Relaxed structures: TlInBi2

In TlInBi2, every In atom was replaced by Al or Ga. Each began in the structure of TlInBi2, and the atoms and the lattice relaxed within its symmetry.

TlInBi2 (P4/mmm), unstable to distortion according to a learned potential, relaxed in PBEsol (Quantum ESPRESSO):
{"group": "P4/mmm", "cell": {"a": 4.018, "c": 7.243}, "sites": [["Bi", "2h", 0.5, 0.5, 0.2248], ["In", "1a", 0, 0, 0], ["Tl", "1b", 0, 0, 0.5]]}

TlAlBi2 (P4/mmm), relaxed in PBEsol (Quantum ESPRESSO):
{"group": "P4/mmm", "cell": {"a": 3.542, "c": 8.695}, "sites": [["Al", "1a", 0, 0, 0], ["Bi", "2h", 0.5, 0.5, 0.212], ["Tl", "1b", 0, 0, 0.5]]}

TlGaBi2 (P4/mmm), relaxed in PBEsol (Quantum ESPRESSO):
{"group": "P4/mmm", "cell": {"a": 3.579, "c": 8.545}, "sites": [["Bi", "2h", 0.5, 0.5, 0.2132], ["Ga", "1a", 0, 0, 0], ["Tl", "1b", 0, 0, 0.5]]}

TlGaBi2 (P4/mmm), held on the lattice of TlInBi2, relaxed in PBEsol (Quantum ESPRESSO):
{"group": "P4/mmm", "cell": {"a": 4.018, "c": 7.242}, "sites": [["Bi", "2h", 0.5, 0.5, 0.2138], ["Ga", "1a", 0, 0, 0], ["Tl", "1b", 0, 0, 0.5]]}
